Relaxed structures: CoNiSi4

Films of CoNiSi4 with (001) faces were cut to different thicknesses. Each has the bulk's composition, and bare surfaces. Indices refer to the conventional cell of the ordered crystal (C2/m). On the cubic axes of the simpler crystal in which Co and Ni aren't told apart, (001) is of the type {311}. The in-plane lattice was held at the bulk's, and all atoms relaxed.

CoNiSi4 (C2/m), relaxed in LDA (VASP):
{"group": "C2/m", "cell": {"a": 12.445, "b": 3.751, "c": 6.5, "beta": 100.13}, "sites": [["Co", "4i", 0.1243, 0.5, 0.8726], ["Ni", "4i", 0.1257, 0, 0.3753], ["Si", "4i", 0.0624, 0.5, 0.183], ["Si", "4i", 0.0625, 0, 0.6899], ["Si", "4i", 0.1868, 0.5, 0.5654], ["Si", "4i", 0.1882, 0, 0.0581]]}

The (001) surface of CoNiSi4 (C2/m), 6.4 Å film, relaxed in LDA (VASP):
12
Lattice="3.7505 0 0 -1.8753 6.223 0 0 0 18.5604" pbc="T T F"
Si 0 4.528 6.613
Ni 0 2.233 6.895
Si 1.875 6.15 7.179
Si 1.875 1.668 8.046
Co 0 5.663 8.584
Si 0 3.375 8.877
Si 1.875 5.148 9.684
Co 1.875 2.859 9.976
Si 1.875 0.632 10.515
Si 0 2.372 11.381
Ni 0 0.066 11.665
Si 1.875 3.995 11.948

The (001) surface of CoNiSi4 (C2/m), 12.8 Å film, relaxed in LDA (VASP):
24
Lattice="3.7505 0 0 -1.8753 6.223 0 0 0 24.9617" pbc="T T F"
Si 0 4.521 6.579
Ni 0 2.251 6.927
Si 1.875 6.168 7.189
Si 1.875 1.687 8.054
Co 0 5.661 8.558
Si 0 3.405 8.883
Si 1.875 5.108 9.662
Co 1.875 2.837 10.081
Si 1.875 0.593 10.467
Si 0 2.276 11.254
Ni 0 0.025 11.707
Si 1.875 3.977 12.043
Si 0 5.696 12.918
Ni 0 3.424 13.255
Si 0 1.173 13.708
Si 1.875 2.856 14.495
Co 1.875 0.612 14.881
Si 0 4.564 15.3
Si 0 0.045 16.079
Co 1.875 4.011 16.404
Si 1.875 1.763 16.907
Si 0 3.504 17.772
Ni 0 1.199 18.035
Si 1.875 5.152 18.382

The (001) surface of CoNiSi4 (C2/m), 19.2 Å film, relaxed in LDA (VASP):
36
Lattice="3.7505 0 0 -1.8753 6.223 0 0 0 31.3631" pbc="T T F"
Si 0 4.487 6.561
Ni 0 2.223 6.923
Si 1.875 6.141 7.18
Si 1.875 1.678 8.057
Co 0 5.644 8.531
Si 0 3.392 8.876
Si 1.875 5.11 9.657
Co 1.875 2.833 10.08
Si 1.875 0.583 10.441
Si 0 2.288 11.26
Ni 0 0.031 11.701
Si 1.875 3.979 12.039
Si 0 5.708 12.907
Ni 0 3.445 13.273
Si 0 1.177 13.701
Si 1.875 2.866 14.498
Co 1.875 0.614 14.879
Si 0 4.578 15.307
Si 0 0.021 16.056
Co 1.875 3.986 16.484
Si 1.875 1.733 16.866
Si 0 3.423 17.662
Ni 0 1.155 18.09
Si 1.875 5.114 18.456
Si 1.875 0.62 19.324
Ni 0 4.568 19.663
Si 0 2.312 20.103
Si 1.875 4.017 20.922
Co 1.875 1.766 21.283
Si 0 5.712 21.706
Si 0 1.207 22.487
Co 1.875 5.178 22.832
Si 1.875 2.921 23.307
Si 0 4.681 24.183
Ni 0 2.376 24.441
Si 0 0.112 24.802
